Relaxed structures: Mn2Pd3Cu

In Mn2Pd3Cu, a fraction x of the Pd atoms was replaced by Ni. Every composition used one cell of 12 atoms with 6 of these sites, and the atoms and the lattice relaxed.

Mn2Pd3Cu (P4/mmm), spin-polarized, not the ground state, relaxed in r2SCAN (VASP):
{"group": "P4/mmm", "cell": {"a": 3.114, "c": 8.919}, "sites": [["Cu", "1b", 0, 0, 0.5], ["Mn", "2g", 0, 0, 0.1745], ["Pd", "1c", 0.5, 0.5, 0], ["Pd", "2h", 0.5, 0.5, 0.3407]]}

Mn2Pd3Cu (P4/mmm), spin-polarized, not the ground state, relaxed in PBEsol (Quantum ESPRESSO):
{"group": "P4/mmm", "cell": {"a": 3.09, "c": 8.716}, "sites": [["Cu", "1b", 0, 0, 0.5], ["Mn", "2g", 0, 0, 0.1751], ["Pd", "1c", 0.5, 0.5, 0], ["Pd", "2h", 0.5, 0.5, 0.3382]]}

Mn4NiPd5Cu2 (I4/mmm), spin-polarized, unstable to distortion according to a learned potential, relaxed in PBEsol (Quantum ESPRESSO):
{"group": "I4/mmm", "cell": {"a": 4.318, "c": 17.363}, "sites": [["Cu", "4d", 0, 0.5, 0.25], ["Mn", "8g", 0, 0.5, 0.0838], ["Ni", "2a", 0, 0, 0], ["Pd", "2b", 0, 0, 0.5], ["Pd", "4e", 0, 0, 0.1667], ["Pd", "4e", 0, 0, 0.3318]]}

Mn2Ni2PdCu (I4/mmm), spin-polarized, relaxed in PBEsol (Quantum ESPRESSO):
{"group": "I4/mmm", "cell": {"a": 4.188, "c": 16.784}, "sites": [["Cu", "4d", 0, 0.5, 0.25], ["Mn", "8g", 0, 0.5, 0.0829], ["Ni", "2a", 0, 0, 0], ["Ni", "2b", 0, 0, 0.5], ["Ni", "4e", 0, 0, 0.3355], ["Pd", "4e", 0, 0, 0.1684]]}

Mn4Ni5PdCu2 (I4mm), spin-polarized, relaxed in PBEsol (Quantum ESPRESSO):
{"group": "I4mm", "cell": {"a": 4.128, "c": 16.654}, "sites": [["Cu", "4b", 0, 0.5, 0.2553], ["Mn", "4b", 0, 0.5, 0.0817], ["Mn", "4b", 0, 0.5, 0.4125], ["Ni", "2a", 0, 0, 0.1675], ["Ni", "2a", 0, 0, 0.3341], ["Ni", "2a", 0, 0, 0.4966], ["Ni", "2a", 0, 0, 0.8354], ["Ni", "2a", 0, 0, 0.9978], ["Pd", "2a", 0, 0, 0.6697]]}

Mn2Ni3Cu (P4/mmm), spin-polarized, relaxed in r2SCAN (VASP):
{"group": "P4/mmm", "cell": {"a": 2.91, "c": 8.383}, "sites": [["Cu", "1b", 0, 0, 0.5], ["Mn", "2g", 0, 0, 0.1755], ["Ni", "1c", 0.5, 0.5, 0], ["Ni", "2h", 0.5, 0.5, 0.3408]]}

Mn2Ni3Cu (P4/mmm), spin-polarized, relaxed in PBEsol (Quantum ESPRESSO):
{"group": "P4/mmm", "cell": {"a": 2.892, "c": 8.157}, "sites": [["Cu", "1b", 0, 0, 0.5], ["Mn", "2g", 0, 0, 0.1742], ["Ni", "1c", 0.5, 0.5, 0], ["Ni", "2h", 0.5, 0.5, 0.3357]]}
